Crystal record: ZnPtBi2O8 (P2/m)

ZnPtBi2O8 was derived from NiPtBi2O8 (P2/m) by replacing Ni by Zn.

How was it computed?
We optimised the atoms and lattice with plane-wave PBEsol in VASP, keeping the symmetry. We then ran r2SCAN (VASP) on the result. For comparison we relaxed it with the machine-learned potential PET-OMat-S.

Computing times, on virtual CPUs of a shared Intel Xeon server
Method | k-points | One run
PBEsol (VASP) | 7×5×7 | 4.9 min on 2 CPUs
r2SCAN (VASP) | 7×5×7 | 5.9 min on 6 CPUs
HSE06 (VASP) | 4×3×4 | 19 min on 16 CPUs
PET-OMat-S | n/a | under 1 s on 1 CPU
One run is the wall time to compute the 12-atom cell from scratch, at fixed geometry with those k-points, plus any analysis of its bands, orbitals and charges, which differs between methods.

The density of states is a broadened average over interpolated bands, and can be 20% or more from the value at the Fermi level itself. A review of the runs doubts the density of states, as the average over energy may be far from the value at the Fermi level itself, and can even change the other way.

Where are the atoms?
The crystal is monoclinic, P2/m (No. 10), with a = 4.698 Å, b = 6.693 Å, c = 4.712 Å, β = 90.4°. Its sites are O 2m (0.787, 0, 0.190), 2n (0.771, 1/2, 0.182), 4o (0.301, 0.261, 0.335); Zn 1g (1/2, 0, 1/2); Pt 1h (1/2, 1/2, 1/2); Bi 2i (0, 0.247, 0).

What is known of its stability?
At 0 K, PET-OMat-S finds no imaginary vibration in a supercell of 48 atoms.

What does the calculation predict?
Property | Method and value
Formation energy (eV/atom) | PBEsol gives −0.908
Volume per atom (Å³) | PBEsol gives 12.35, PET-OMat-S gives 12.95
Bulk modulus (GPa) | PET-OMat-S gives 132
Density of states within 0.4 eV of E_F (states/eV per atom) | PBEsol gives 0.28, r2SCAN gives 0.24

It has no band gap in PBEsol, and the states at the Fermi level are mainly O p and Pt d.